Relaxed structures: TiNiGe

Films of TiNiGe with (100) faces were cut to different thicknesses. Each has the bulk's composition, and bare surfaces. Indices refer to the conventional cell of the ordered crystal (Pnma). The in-plane lattice was held at the bulk's, and all atoms relaxed.

The (100) surface of TiNiGe (Pnma), 6.2 Å film, relaxed in PBEsol (VASP):
12
Lattice="3.7094 0 0 0 7.074 0 0 0 18.861" pbc="T T F"
Ti 0.927 4.964 6.773
Ge 2.782 6.292 7.609
Ge 0.927 2.738 7.788
Ni 0.927 0.467 7.937
Ni 2.782 3.974 8.613
Ti 2.782 1.451 9.278
Ti 0.927 5.623 9.583
Ni 0.927 3.1 10.248
Ni 2.782 6.608 10.924
Ge 2.782 4.336 11.073
Ge 0.927 0.783 11.252
Ti 2.782 2.11 12.088

The (100) surface of TiNiGe (Pnma), 9.3 Å film, relaxed in PBEsol (VASP):
18
Lattice="3.7094 0 0 0 7.074 0 0 0 21.9495" pbc="T T F"
Ti 0.927 4.928 6.796
Ge 2.782 6.264 7.638
Ge 0.927 2.698 7.778
Ni 0.927 0.426 8.032
Ni 2.782 3.964 8.614
Ti 2.782 1.443 9.256
Ti 0.927 5.592 9.58
Ni 0.927 3.091 10.287
Ge 0.927 0.778 10.954
Ge 2.782 4.315 10.996
Ni 2.782 6.628 11.663
Ti 2.782 2.055 12.37
Ti 0.927 4.98 12.693
Ni 0.927 0.427 13.336
Ni 2.782 3.963 13.917
Ge 2.782 6.235 14.172
Ge 0.927 2.727 14.312
Ti 2.782 1.391 15.153
